Nb2Mo3W3 (R-3m)

This crystal was built from TaMo3 (R-3m; itself made from Mo by substitution) by replacing Ta by Nb, then making a 1 + 1 superlattice of Mo and W (0001) planes ({111} on the underlying cubic axes).

How was it computed?
The geometry is from r2SCAN (VASP, 450 eV cutoff) under symmetry constraints. Values from PBEsol (Quantum ESPRESSO) and the machine-learned potential PET-OMat-S follow a separate relaxation.

Computing times, on virtual CPUs of a shared server
Method | k-points | One run
r2SCAN (VASP) | 8×8×8 | not given
r2SCAN (GPAW) | 8×8×8 | not given
PBEsol (Quantum ESPRESSO) | 8×8×8 | 3.2 min on 8 CPUs
rSCAN (Quantum ESPRESSO) | 8×8×8 | 15 min on 12 CPUs
PET-OMat-S | n/a | under 1 s on 1 CPU
One run is the wall time to compute the 8-atom cell from scratch, at fixed geometry with those k-points, plus any analysis of its bands, orbitals and charges, which differs between methods.

The density of states is a broadened average over interpolated bands, and can be 20% or more from the value at the Fermi level itself.

Where are the atoms?
Trigonal, R-3m (No. 166, hexagonal axes), with a = 9.028 Å, c = 5.526 Å
W 9e (0, 1/2, 0)
Mo 9d (0, 1/2, 1/2)
Nb 3a (0, 0, 0), 3b (0, 0, 1/2)

What does the calculation predict?
Method | Formation energy (eV/atom) | Volume per atom (Å³) | Bulk modulus (GPa) | Density of states within 0.4 eV of E_F (states/eV per atom)
r2SCAN | −0.065 | 16.25 | n/a | 0.45
PBEsol | −0.069 | 15.88 | n/a | 0.48
PET-OMat-S | −0.056 | 16.47 | 249 | n/a

It has no band gap in r2SCAN, and the states at the Fermi level are mainly Mo d and W d.

What is known of its stability?
At 0 K, PET-OMat-S finds no imaginary vibration in a supercell of 64 atoms.